BaPbRu2O6 (P3m1)

BaPbRu2O6 was modelled from BaRuO3 (P3m1) by replacing 50% of the Ba by Pb in an ordered pattern.

VASP relaxed the cell in r2SCAN, with PBE PAW potentials (O, Ru_pv, Ba_sv_GW, Pb_d), a 520 eV cutoff, Gaussian smearing of 0.1 eV. A copy was also relaxed with PBEsol (VASP) and the machine-learned potential MACE-MPA-0.

Computing times, on virtual CPUs of a shared AMD EPYC server
Method | k-points | One run
r2SCAN (VASP) | 6×6×6 | 4.3 min on 2 CPUs
PBEsol (VASP) | 6×6×6 | 3.9 min on 1 CPU
LAK (VASP) | 6×6×6 | 6.9 min on 1 CPU
MACE-MPA-0 | n/a | under 1 s on 1 CPU
One run is the wall time to compute the 10-atom cell from scratch, at fixed geometry with those k-points, plus any analysis of its bands, orbitals and charges, which differs between methods.

The density of states is a broadened average over interpolated bands, and can be 20% or more from the value at the Fermi level itself.

data_BaPbRu2O6
_symmetry_space_group_name_H-M 'P3m1'
_symmetry_Int_Tables_number 156
_cell_length_a 5.779
_cell_length_b 5.779
_cell_length_c 5.103
_cell_angle_alpha 90
_cell_angle_beta 90
_cell_angle_gamma 120
loop_
_atom_site_label
_atom_site_fract_x
_atom_site_fract_y
_atom_site_fract_z
O1 0.3045 0.1523 0.9003
O2 0.1556 0.3113 0.3931
Ru1 0 0 0.1492
Ru2 0 0 0.6546
Pb1 0.3333 0.6667 0.0801
Ba1 0.6667 0.3333 0.5113

At 0 K, MACE-MPA-0 finds it unstable, with imaginary vibration at the zone centre (down to 79i cm⁻¹).

Method | Formation energy (eV/atom) | Volume per atom (Å³) | Density of states within 0.4 eV of E_F (states/eV per atom)
r2SCAN | −1.565 | 14.76 | 0.57
PBEsol | −1.474 | 14.39 | 0.57
MACE-MPA-0 | −1.496 | 15.48 | n/a

It has no band gap in r2SCAN, and the states at the Fermi level are mainly Ru d and O p. The hybrid HSE06 in the program VASP has no result, as it failed a test of convergence. PBEsol+DMFT in the program w2dynamics has no result, as it moved more charge than its fixed density allows.